Relaxed structures from a DFT study of interstitial O in ZnSe (F-43m)

They can include metastable forms and reference structures, such as a clean host or a free molecule. Learned potentials proposed many of the starting structures, and made any amorphous part.

A periodic cell (OSe64Zn64), relaxed in r2SCAN:
129
Lattice="-11.333 0 11.333 0 11.333 11.333 -11.333 11.333 0" pbc="T T T"
Zn -0.001 0.005 0.007
Zn -5.695 5.673 0.036
Zn -8.501 8.505 0.009
Zn -2.835 0.007 2.839
Zn -5.678 2.834 2.848
Zn -11.33 8.511 2.832
Zn -8.512 5.674 2.852
Zn -2.867 5.664 2.879
Zn -5.74 8.521 2.916
Zn -11.326 14.159 2.861
Se -9.911 9.926 4.246
Se -12.767 12.776 4.244
Se -4.276 4.239 4.285
Se -7.128 7.081 4.301
Zn -14.147 8.525 5.64
Zn -11.313 11.399 5.617
Zn -5.668 0.003 5.673
Zn -8.505 2.832 5.671
Zn -5.686 5.67 5.688
Zn -0.005 5.669 5.67
Zn -8.522 8.517 5.698
Zn -2.843 8.506 5.67
Zn -14.179 14.164 5.689
Se -12.74 9.998 6.986
Se -7.097 4.244 7.101
Se -9.935 7.082 7.104
Se -4.254 7.085 7.088
Se -7.072 9.935 7.081
Se -15.587 12.736 7.101
Se -9.894 12.787 7.065
Se -12.752 15.583 7.088
Zn -11.174 8.734 8.366
Zn -8.499 5.671 8.519
Zn -2.836 5.67 8.502
Zn -5.667 8.512 8.498
Zn -0.003 8.504 8.502
Zn -14.141 11.31 8.502
Zn -2.84 11.339 8.501
Zn -8.417 11.432 8.483
Zn -17.001 14.161 8.505
Zn -11.33 14.167 8.499
Zn -8.502 17.003 8.503
O -12.359 8.347 9.795
Se -9.912 4.229 9.923
Se -7.076 7.085 9.916
Se -15.585 9.903 9.918
Se -4.253 9.922 9.921
Se -9.787 10.039 9.9
Se -18.417 12.738 9.92
Se -12.746 12.744 9.914
Se -7.043 12.803 9.936
Se -15.583 15.579 9.917
Se -9.916 15.584 9.919
Se -12.751 18.418 9.919
Se -13.066 6.775 10.239
Zn -5.663 5.666 11.331
Zn -8.493 8.526 11.305
Zn -2.835 8.505 11.335
Zn -17 11.325 11.332
Zn -11.332 11.306 11.307
Zn -5.671 11.338 11.339
Zn -19.823 14.153 11.339
Zn -14.166 14.159 11.33
Zn -8.512 14.17 11.348
Zn -11.334 17.003 11.335
Zn -11.299 5.561 11.428
Zn -2.844 14.147 11.351
Zn -14.311 8.54 11.482
Se -9.922 7.1 12.725
Se -15.585 12.743 12.75
Se -18.417 15.584 12.746
Se -12.75 15.578 12.747
Se -15.585 18.416 12.75
Se -12.786 4.206 12.814
Se -18.422 9.921 12.761
Se -12.757 9.913 12.76
Se -7.084 9.92 12.754
Se -9.928 12.742 12.752
Se -4.263 12.745 12.766
Se -21.253 12.754 12.76
Se -7.105 15.579 12.776
Se -9.917 18.417 12.755
Se -12.753 21.255 12.754
Se -15.69 7.07 12.87
Zn -8.503 5.685 14.146
Zn -11.346 8.497 14.168
Zn -5.668 8.507 14.161
Zn -19.83 11.345 14.168
Zn -14.167 11.332 14.171
Zn -8.506 11.336 14.166
Zn -17 14.167 14.159
Zn -11.335 14.164 14.165
Zn -14.167 16.998 14.157
Se -12.757 7.083 15.592
Se -15.591 9.929 15.597
Se -9.92 9.909 15.581
Se -12.752 12.746 15.584
Se -7.092 12.744 15.592
Se -18.416 12.763 15.583
Se -21.246 15.603 15.575
Se -15.583 15.582 15.576
Se -9.927 15.579 15.593
Se -18.418 18.42 15.572
Se -12.75 18.416 15.57
Se -15.591 21.254 15.578
Zn -8.503 8.498 16.996
Zn -11.337 11.329 16.997
Zn -16.998 11.354 17
Zn -19.821 14.204 16.989
Zn -14.171 14.16 16.986
Zn -16.997 17.011 16.981
Zn -11.345 17.007 16.991
Se -12.755 9.918 18.42
Se -9.922 12.743 18.419
Se -15.585 12.762 18.422
Se -18.402 15.604 18.415
Se -12.752 15.572 18.403
Se -21.252 18.416 18.419
Se -15.581 18.441 18.392
Se -18.42 21.242 18.417
Zn -16.99 14.192 19.832
Zn -11.34 14.159 19.835
Zn -14.239 16.948 19.755
Zn -17.008 19.83 19.84
Zn -19.835 22.662 19.834
Se -12.755 12.749 21.256
Se -15.599 15.58 21.282
Se -18.421 18.414 21.258
Se -21.252 21.249 21.256

A periodic cell (OSe64Zn64), relaxed in r2SCAN:
129
Lattice="-11.333 0 11.333 0 11.333 11.333 -11.333 11.333 0" pbc="T T T"
Zn -2.838 5.661 2.84
Zn -5.671 8.495 2.84
Se -9.893 9.915 4.23
Se -12.746 12.762 4.233
Se -4.255 4.238 4.254
Se -7.09 7.073 4.254
Zn -11.347 11.312 5.59
Zn -8.498 2.833 5.674
Zn -11.332 5.669 5.673
Zn -5.669 5.663 5.67
Zn -8.502 8.493 5.674
Zn -2.838 8.492 5.677
Zn -14.11 8.552 5.677
Zn -16.995 11.332 5.673
Zn -5.677 11.344 5.687
Zn -14.17 14.163 5.674
Zn -11.32 16.987 5.687
Se -7.082 4.248 7.093
Se -9.917 7.082 7.097
Se -4.255 7.073 7.094
Se -12.714 9.946 7.128
Se -7.099 9.909 7.101
Se -15.581 12.745 7.096
O -8.941 13.681 7.115
Se -12.749 15.559 7.101
Se -10.184 12.466 7.434
Zn -11.333 2.835 8.505
Zn -14.168 5.66 8.518
Zn -8.497 5.667 8.513
Zn -17.003 8.497 8.517
Zn -11.337 8.469 8.537
Zn -5.666 8.495 8.507
Zn -19.829 11.332 8.505
Zn -14.195 11.327 8.535
Zn -2.836 11.333 8.497
Zn -16.998 14.168 8.513
Zn -14.166 16.996 8.506
Zn -11.33 19.829 8.497
Zn -8.506 11.155 8.666
Zn -11.497 14.151 8.656
Se -9.916 4.25 9.924
Se -12.759 7.066 9.947
Se -7.08 7.08 9.933
Se -15.594 9.902 9.945
Se -4.249 9.915 9.916
Se -18.41 12.745 9.925
Se -7.101 12.736 9.897
Se -15.581 15.581 9.932
Se -9.918 15.558 9.889
Se -12.744 18.411 9.916
Se -12.845 12.7 10.048
Se -9.96 9.809 10.055
Zn -2.829 8.5 11.325
Zn -5.673 11.347 11.319
Zn -19.824 14.173 11.334
Zn -8.511 14.152 11.321
Zn -16.99 17.006 11.342
Zn -11.31 16.988 11.312
Zn -5.67 16.994 11.33
Zn -8.496 19.824 11.326
Zn -11.329 5.662 11.352
Zn -8.476 8.443 11.413
Zn -14.173 8.49 11.359
Zn -17 11.334 11.351
Zn -11.358 11.304 11.413
Zn -14.215 14.186 11.407
Se -18.418 9.904 12.749
Se -21.247 12.748 12.735
Se -4.251 12.749 12.743
Se -7.091 15.57 12.744
Se -9.912 18.408 12.743
Se -12.745 21.248 12.742
Se -12.757 4.244 12.752
Se -15.593 7.069 12.763
Se -9.928 7.065 12.787
Se -12.777 9.884 12.807
Se -7.068 9.923 12.757
Se -15.591 12.734 12.784
Se -9.917 12.745 12.764
Se -18.405 15.587 12.751
Se -12.734 15.593 12.752
Se -15.569 18.424 12.751
Zn -11.322 2.839 14.141
Zn -19.822 11.344 14.139
Zn -2.83 11.339 14.149
Zn -11.322 19.834 14.148
Zn -11.34 8.481 14.205
Zn -5.637 8.527 14.164
Zn -14.181 11.324 14.207
Zn -8.497 11.329 14.174
Zn -16.971 14.186 14.164
Zn -11.336 14.167 14.174
Zn -5.672 14.162 14.163
Zn -19.808 17.021 14.166
Zn -14.131 17.026 14.161
Zn -8.502 16.991 14.163
Se -18.379 12.745 15.543
Se -21.251 15.612 15.545
Se -12.76 7.057 15.609
Se -15.602 9.901 15.61
Se -9.915 9.912 15.591
Se -12.748 12.747 15.592
Se -7.081 12.745 15.592
Se -15.543 15.609 15.568
Se -9.917 15.58 15.592
Se -18.388 18.45 15.571
Se -12.727 18.44 15.591
Se -15.554 21.264 15.591
Zn -19.607 14.39 16.837
Zn -11.332 11.332 17.007
Zn -14.164 14.175 17.001
Zn -16.867 17.129 16.974
Zn -19.823 19.835 17.002
Se -12.75 9.91 18.418
Se -9.914 12.748 18.425
Se -15.582 12.751 18.415
Se -12.748 15.586 18.424
Se -18.248 15.746 18.38
Se -21.243 18.413 18.415
Se -15.503 18.49 18.441
Se -18.409 21.248 18.425
Zn -17.034 14.178 19.793
Zn -19.813 16.968 19.791
Se -12.754 12.747 21.249
Se -15.594 15.572 21.248
Se -18.422 18.403 21.249
Se -21.248 21.243 21.249
Zn -11.333 11.332 22.654
Zn -14.173 14.171 22.659

A periodic cell (OSe27Zn27), relaxed in HSE06:
55
Lattice="-8.4998 0 8.4998 0 8.4998 8.4998 -8.4998 8.4998 0" pbc="T T T"
Zn -2.849 5.632 2.845
Zn -8.508 5.709 2.871
Zn -8.479 11.263 2.851
Se -6.92 7.107 4.066
Se -9.951 9.913 4.245
Se -4.291 4.245 4.252
Zn -8.291 8.628 5.437
Zn -2.841 2.868 5.643
Zn -5.72 5.707 5.647
Zn -2.848 8.494 5.648
Zn -5.71 11.259 5.625
Zn -0.008 5.658 5.653
O -8.973 7.002 6.075
Se -12.774 9.947 7.043
Se -7.128 4.283 7.079
Se -4.266 7.078 7.07
Se -7.098 9.904 7.098
Se -9.93 12.756 7.079
Se -10.181 6.767 7.322
Zn -5.692 2.877 8.46
Zn -2.848 5.681 8.495
Zn -5.699 8.461 8.491
Zn -0.005 8.497 8.493
Zn -11.329 8.631 8.468
Zn -2.877 11.253 8.524
Zn -8.499 11.364 8.488
Zn -5.701 14.129 8.493
Zn -8.534 5.524 8.657
Se -12.655 7.028 9.8
Se -7.124 7.051 9.925
Se -4.295 9.847 9.946
Se -15.557 9.909 9.875
Se -9.902 9.946 9.919
Se -12.76 12.75 9.904
Se -7.11 12.748 9.939
Se -9.921 15.578 9.912
Se -9.968 4.111 9.999
Zn -14.031 8.5 11.176
Zn -5.682 5.657 11.329
Zn -8.519 8.496 11.336
Zn -5.689 11.321 11.331
Zn -11.317 11.376 11.338
Zn -11.34 16.963 11.351
Se -9.931 7.061 12.736
Se -12.73 9.909 12.705
Se -15.595 12.722 12.741
Se -7.115 9.915 12.758
Se -9.936 12.78 12.777
Se -12.778 15.554 12.773
Zn -5.696 8.496 14.164
Zn -8.533 11.347 14.179
Zn -11.519 14.018 14.18
Se -9.937 9.896 15.58
Se -12.855 12.604 15.615
Se -15.593 15.559 15.582

A periodic cell (OSe27Zn27, charge -1, net moment 1 μB), relaxed in HSE06:
55
Lattice="-8.4998 0 8.4998 0 8.4998 8.4998 -8.4998 8.4998 0" pbc="T T T"
Zn -2.813 2.828 0.026
Zn -5.694 5.676 0.029
Zn -8.499 8.501 0.004
Zn -2.811 0.085 2.815
Zn -5.666 2.841 2.836
Zn -0.013 2.825 2.82
Zn -8.483 5.675 2.81
Zn -5.693 8.423 2.813
Se -4.247 4.248 4.254
Se -7.105 7.06 4.266
Se -9.887 9.924 4.271
Zn -5.69 0.085 5.688
Zn -8.488 2.829 5.685
Zn -2.833 2.838 5.67
Zn -5.671 5.662 5.675
Zn -2.805 8.424 5.693
Zn -8.501 8.498 5.749
Zn -8.519 14.176 5.697
Se -9.976 7.029 7.025
Se -7.032 9.962 7.035
Se -7.103 4.256 7.099
Se -4.261 7.066 7.105
Se -12.733 9.919 7.112
Se -9.902 12.728 7.092
Zn -5.686 2.826 8.476
Zn -2.804 5.675 8.472
Zn -8.5 5.767 8.503
Zn -11.253 8.497 8.5
Zn -5.745 8.5 8.503
Zn -8.499 11.25 8.504
Se -12.739 12.744 9.801
Se -9.894 4.255 9.908
Se -12.736 7.065 9.901
Se -15.576 9.898 9.921
Se -4.265 9.922 9.895
Se -7.094 12.731 9.914
Se -9.923 15.591 9.923
Se -7.019 7.029 9.982
Se -9.967 9.961 9.97
Zn -11.327 5.662 11.33
Zn -8.498 8.5 11.255
Zn -11.554 11.469 11.538
Zn -13.951 14.029 11.535
Se -9.892 7.062 12.74
Se -7.111 9.926 12.736
Se -9.826 12.745 12.744
O -12.759 12.758 12.742
Se -12.748 9.709 12.753
Se -15.677 12.745 12.763
Se -12.751 15.79 12.751
Zn -13.948 11.469 13.962
Zn -11.562 14.021 13.957
Se -9.918 9.899 15.586
Se -15.575 15.592 15.583
Se -12.759 12.742 15.7

A periodic cell (OSe27Zn27, charge -2), relaxed in HSE06:
55
Lattice="-8.4998 0 8.4998 0 8.4998 8.4998 -8.4998 8.4998 0" pbc="T T T"
Zn -2.824 2.825 0.044
Zn -5.684 5.682 0.049
Zn -2.819 0.054 2.824
Zn -0.046 2.825 2.827
Zn -8.452 5.681 2.818
Zn -5.679 8.461 2.822
Se -4.248 4.241 4.253
Se -7.089 7.087 4.264
Se -9.901 9.9 4.272
Zn -5.679 0.055 5.682
Zn -8.459 2.827 5.675
Zn -5.669 5.672 5.672
Zn -0.05 5.681 5.685
Zn -2.823 8.463 5.678
Zn -11.327 11.329 5.676
Zn -8.505 8.49 5.772
Se -9.985 7.002 7.016
Se -7.03 9.954 7.035
Se -7.091 4.259 7.093
Se -4.261 7.088 7.093
Se -12.731 9.9 7.102
Se -9.901 12.726 7.101
Zn -8.501 0.007 8.5
Zn -5.676 2.824 8.457
Zn -2.816 5.681 8.453
Zn -8.497 5.773 8.504
Zn -11.228 8.491 8.496
Zn -5.769 8.489 8.511
Zn -8.499 11.225 8.502
Se -12.741 12.746 9.732
Se -9.908 4.259 9.91
Se -12.737 7.088 9.911
Se -15.584 9.913 9.918
Se -4.265 9.901 9.906
Se -7.095 12.727 9.906
Se -9.912 15.584 9.915
Se -7.005 6.997 9.997
Se -9.965 9.954 9.972
Zn -8.491 8.49 11.232
Zn -11.33 5.672 11.331
Zn -5.672 11.33 11.329
Zn -11.598 11.602 11.594
Zn -13.909 13.916 11.593
Se -9.909 7.088 12.74
Se -7.096 9.902 12.736
Se -9.736 12.748 12.742
Se -12.751 9.738 12.751
Se -15.769 12.746 12.762
O -12.754 12.759 12.751
Se -12.749 15.773 12.753
Zn -13.91 11.6 13.91
Zn -11.597 13.915 13.908
Se -9.916 9.914 15.584
Se -15.587 15.584 15.589
Se -12.758 12.748 15.77

A periodic cell (OSe27Zn27, charge -1, net moment 1 μB), relaxed in HSE06:
55
Lattice="-8.4998 0 8.4998 0 8.4998 8.4998 -8.4998 8.4998 0" pbc="T T T"
Zn -2.819 2.827 0.02
Zn -5.694 5.681 0.028
Zn -2.812 0.083 2.814
Zn -0.026 2.825 2.82
Zn -8.471 5.68 2.812
Zn -2.829 5.66 2.829
Zn -5.687 8.432 2.814
Se -4.247 4.239 4.253
Se -7.099 7.071 4.271
Se -9.891 9.915 4.274
Zn -5.686 0.084 5.689
Zn -8.477 2.829 5.681
Zn -5.67 5.659 5.672
Zn -0.031 5.68 5.698
Zn -2.812 8.433 5.689
Zn -11.328 11.334 5.674
Zn -8.507 8.49 5.752
Se -9.984 7.008 7.013
Se -7.028 9.953 7.033
Se -7.097 4.258 7.103
Se -4.266 7.069 7.104
Se -12.728 9.915 7.114
Se -9.904 12.73 7.102
Zn -8.499 0.007 8.502
Zn -5.679 2.827 8.482
Zn -2.807 5.681 8.478
Zn -8.5 5.771 8.501
Zn -11.25 8.486 8.49
Zn -5.748 8.49 8.51
Zn -8.495 11.252 8.498
Se -12.732 12.742 9.815
Se -9.901 4.257 9.901
Se -12.733 7.07 9.899
Se -15.577 9.905 9.924
Se -4.267 9.918 9.893
Se -7.095 12.731 9.907
Se -9.915 15.591 9.923
Se -7.008 7.006 9.991
Se -9.959 9.949 9.965
Zn -8.488 8.486 11.256
Zn -5.669 11.335 11.329
Zn -11.51 11.451 11.514
Zn -13.946 14.009 11.563
Se -9.899 7.069 12.736
Se -7.107 9.918 12.732
Se -9.807 12.74 12.735
Se -12.748 9.726 12.751
Se -15.702 12.744 12.766
O -12.764 12.764 12.751
Se -12.748 15.793 12.751
Zn -11.566 14 13.93
Zn -13.972 11.475 13.966
Se -9.918 9.905 15.58
Se -15.581 15.592 15.583
Se -12.763 12.745 15.694

A periodic cell (OSe27Zn27), relaxed in DD-RSH-CAM:
55
Lattice="-8.4998 0 8.4998 0 8.4998 8.4998 -8.4998 8.4998 0" pbc="T T T"
Zn -2.85 5.633 2.84
Zn -8.508 5.711 2.881
Zn -8.48 11.253 2.858
Se -6.908 7.115 4.054
Se -4.296 4.254 4.25
Se -9.955 9.904 4.257
Zn -8.294 8.607 5.438
Zn -2.845 2.874 5.641
Zn -5.727 5.71 5.648
Zn -2.847 8.491 5.647
Zn -5.718 11.249 5.625
Zn -0.008 5.658 5.653
O -8.974 6.988 6.076
Se -12.777 9.955 7.042
Se -7.132 4.29 7.081
Se -4.269 7.08 7.07
Se -7.11 9.894 7.102
Se -9.928 12.756 7.08
Se -10.166 6.777 7.306
Zn -5.696 2.88 8.46
Zn -2.847 5.682 8.493
Zn -5.702 8.458 8.495
Zn -0.004 8.495 8.492
Zn -11.312 8.641 8.451
Zn -2.878 11.254 8.526
Zn -8.495 11.368 8.492
Zn -5.697 14.129 8.496
Zn -8.541 5.524 8.657
Se -12.639 7.033 9.783
Se -7.125 7.048 9.928
Se -4.297 9.846 9.948
Se -15.557 9.909 9.875
Se -9.902 9.953 9.922
Se -12.76 12.752 9.902
Se -7.11 12.758 9.944
Se -9.919 15.58 9.913
Se -9.967 4.105 10.006
Zn -14.015 8.502 11.16
Zn -5.683 5.654 11.332
Zn -8.519 8.497 11.334
Zn -5.69 11.322 11.33
Zn -11.319 11.378 11.34
Zn -11.342 16.959 11.352
Se -9.931 7.061 12.732
Se -12.73 9.908 12.706
Se -15.599 12.721 12.743
Se -7.115 9.917 12.758
Se -9.937 12.783 12.782
Se -12.78 15.554 12.775
Zn -5.696 8.496 14.165
Zn -8.533 11.345 14.181
Zn -11.518 14.017 14.187
Se -9.939 9.896 15.581
Se -12.863 12.596 15.616
Se -15.59 15.559 15.583

A periodic cell (OSe27Zn27, charge -1, net moment 1 μB), relaxed in DD-RSH-CAM:
55
Lattice="-8.4998 0 8.4998 0 8.4998 8.4998 -8.4998 8.4998 0" pbc="T T T"
Zn -2.801 2.834 0.063
Zn -5.707 5.675 0.067
Zn -2.794 0.095 2.824
Zn -2.822 5.659 2.839
Zn -5.7 8.434 2.825
Se -4.249 4.237 4.253
Se -7.123 7.055 4.26
Se -9.862 9.938 4.268
Zn -5.707 0.095 5.679
Zn -5.678 5.659 5.665
Zn -2.799 8.436 5.679
Zn -8.512 8.481 5.732
Zn -11.32 11.334 5.67
Se -9.989 7.011 7.022
Se -7.13 4.26 7.067
Se -4.264 7.073 7.083
Se -12.731 9.916 7.095
Se -7.037 9.93 7.051
Se -9.87 12.73 7.072
Zn -5.7 2.832 8.438
Zn -2.792 5.674 8.436
Zn -8.5 0.007 8.501
Zn -8.499 5.752 8.503
Zn -11.281 8.483 8.489
Zn -5.718 8.483 8.515
Zn -8.5 11.258 8.502
Se -12.734 12.739 9.73
Se -9.869 4.259 9.938
Se -12.733 7.073 9.922
Se -15.569 9.909 9.915
Se -4.267 9.919 9.911
Se -7.129 12.732 9.933
Se -9.93 15.595 9.91
Se -7.004 7.007 9.986
Se -9.96 9.93 9.954
Zn -8.487 8.481 11.271
Zn -16.955 11.35 11.348
Zn -5.68 11.336 11.334
Zn -8.536 14.164 11.328
Zn -11.543 11.417 11.423
Zn -13.896 14.05 11.474
Se -9.876 7.055 12.746
Se -7.137 9.941 12.737
Se -9.927 12.752 12.73
Se -12.749 9.737 12.752
Se -15.574 12.747 12.774
O -12.753 12.803 12.75
Se -12.749 15.817 12.752
Zn -11.605 14.053 14.029
Zn -13.958 11.416 14.081
Zn -8.547 11.353 14.155
Zn -16.965 14.162 14.175
Se -9.929 9.911 15.59
Se -15.569 15.594 15.594
Se -12.764 12.741 15.772

A periodic cell (OSe27Zn27, charge -2), relaxed in DD-RSH-CAM:
55
Lattice="-8.4998 0 8.4998 0 8.4998 8.4998 -8.4998 8.4998 0" pbc="T T T"
Zn -2.822 2.823 0.045
Zn -5.686 5.684 0.049
Zn -2.817 0.053 2.822
Zn -0.046 2.822 2.825
Zn -8.452 5.683 2.816
Zn -5.681 8.46 2.82
Se -4.248 4.242 4.253
Se -7.092 7.091 4.268
Se -9.898 9.898 4.275
Zn -5.681 0.055 5.684
Zn -8.458 2.824 5.677
Zn -5.67 5.672 5.673
Zn -0.05 5.683 5.687
Zn -2.82 8.462 5.68
Zn -11.326 11.327 5.677
Zn -8.504 8.49 5.777
Se -9.997 6.989 7.004
Se -7.015 9.969 7.02
Se -7.095 4.263 7.096
Se -4.264 7.092 7.095
Se -12.728 9.897 7.105
Se -9.898 12.723 7.104
Zn -8.501 0.007 8.5
Zn -5.679 2.822 8.456
Zn -2.814 5.683 8.453
Zn -8.497 5.777 8.504
Zn -11.222 8.491 8.497
Zn -5.774 8.489 8.51
Zn -8.498 11.219 8.503
Se -12.742 12.747 9.727
Se -9.905 4.264 9.907
Se -12.733 7.092 9.908
Se -15.585 9.914 9.917
Se -4.269 9.899 9.903
Se -7.098 12.725 9.903
Se -9.911 15.586 9.915
Se -6.994 6.986 10.008
Se -9.98 9.969 9.987
Zn -8.492 8.49 11.227
Zn -11.329 5.673 11.33
Zn -5.673 11.328 11.328
Zn -11.603 11.607 11.6
Zn -13.903 13.909 11.599
Se -9.906 7.092 12.736
Se -7.099 9.9 12.732
Se -9.73 12.749 12.742
Se -12.751 9.732 12.751
Se -15.774 12.746 12.761
O -12.754 12.757 12.751
Se -12.749 15.777 12.753
Zn -13.904 11.604 13.904
Zn -11.603 13.908 13.902
Se -9.915 9.915 15.585
Se -15.588 15.586 15.589
Se -12.758 12.748 15.775

A periodic cell (OSe27Zn27, charge -1, net moment 1 μB), relaxed in DD-RSH-CAM:
55
Lattice="-8.4998 0 8.4998 0 8.4998 8.4998 -8.4998 8.4998 0" pbc="T T T"
Zn -2.808 0.089 2.801
Zn -0.03 2.838 2.819
Zn -8.469 5.669 2.807
Zn -2.832 5.657 2.831
Zn -5.69 8.427 2.804
Se -4.248 4.241 4.253
Se -7.097 7.067 4.266
Se -9.893 9.925 4.269
Zn -5.694 0.089 5.703
Zn -8.473 2.838 5.685
Zn -5.667 5.657 5.673
Zn -0.036 5.672 5.7
Zn -2.81 8.427 5.7
Zn -8.511 8.486 5.73
Zn -11.329 11.332 5.675
Se -9.98 7.013 7.014
Se -7.039 9.935 7.039
Se -7.084 4.257 7.111
Se -4.259 7.059 7.114
Se -12.734 9.934 7.123
Se -9.915 12.732 7.112
Zn -8.501 0.013 8.504
Zn -11.332 2.846 8.491
Zn -5.667 2.844 8.511
Zn -8.499 5.75 8.502
Zn -11.271 8.48 8.485
Zn -5.73 8.486 8.513
Zn -8.493 11.262 8.496
Zn -11.317 14.163 8.506
Zn -5.685 14.167 8.5
Se -9.915 4.259 9.893
Se -12.738 7.06 9.89
Se -15.579 9.912 9.929
Se -4.264 9.936 9.881
Se -12.721 12.737 9.879
Se -7.085 12.733 9.895
Se -9.914 15.596 9.924
Se -7.011 7.011 9.989
Se -9.945 9.926 9.951
Zn -8.482 8.481 11.275
Zn -5.669 11.334 11.329
Zn -11.445 11.384 11.495
Zn -13.988 14.041 11.569
Se -9.901 7.069 12.738
Se -12.743 9.728 12.746
Se -7.106 9.927 12.736
Se -9.796 12.734 12.725
Se -15.713 12.74 12.778
O -12.76 12.809 12.757
Se -12.751 15.817 12.752
Zn -11.516 14.042 13.932
Zn -14.027 11.407 13.978
Se -9.92 9.911 15.577
Se -12.776 12.746 15.632
Se -15.588 15.598 15.583
